Trigonal NaLi2Au3C6 from first principles

NaLi2Au3C6 was built from LiAuC2 (P-6m2) by replacing 33.3% of the Li by Na in an ordered pattern.

We optimised the atoms and lattice with plane-wave r2SCAN in our DFT code, keeping the symmetry. We then ran the hybrid HSE06 (Quantum ESPRESSO) on the result. For comparison we relaxed it with PBEsol (our DFT code).

Computing times, on virtual CPUs of a shared AMD EPYC server
Method | k-points | One run
r2SCAN (our DFT code) | 5×5×5 | 42 s on 1 CPU
PBEsol (our DFT code) | 5×5×5 | 31 s on 1 CPU
MS2 (GPAW) | 5×5×5 | not given
HSE06 (Quantum ESPRESSO) | 3×3×3 | not given
DD-RSH-CAM (our DFT code) | 3×3×3 | 72 s on 1 CPU
One run is the wall time to compute the 12-atom cell from scratch, at fixed geometry with those k-points, plus any analysis of its bands, orbitals and charges, which differs between methods. One run of DD-RSH-CAM (our DFT code) leaves out the run for its permittivity.

The HSE06 k-mesh misses a band edge, which was reached by a step of 0.45 eV along the r2SCAN bands. The formation energy's elemental references include diamond-cubic C.

Trigonal, R32 (No. 155, hexagonal axes), with a = 6.872 Å, c = 15.537 Å
Na 3a (0, 0, 0)
Li 6c (0, 0, 0.3216)
C 18f (0.0094, 0.3702, 0.0397)
Au 9e (0, 0.3010, 1/2)

At 0 K, r2SCAN finds no imaginary vibration at the zone centre, though the machine-learned potential SevenNet-l3i5+D3(BJ) finds almost no stiffness against one strain. In r2SCAN it is unstable against its elements.

Property | r2SCAN | HSE06 | PBEsol
Band gap (eV) | 1.75 | 2.31 | 1.37
Formation energy (eV/atom) | 0.144 | n/a | 0.313
Volume per atom (Å³) | 17.65 | n/a | 17.26
Mean static permittivity | 7.3 | n/a | 8.1
Bulk modulus (GPa) | n/a | n/a | 39
Harmonic-mean electron mass (m_e) | 0.271 | n/a | 0.251

In r2SCAN the gap is indirect; the valence edge is mainly C p and Au d; the conduction edge is mainly C p and Au p. The hybrid DD-RSH-CAM in our DFT code disagrees on the band gap, giving 3.25 eV. Local-orbital LDA in the program SIESTA disagrees on the formation energy, giving 0.507 eV/atom.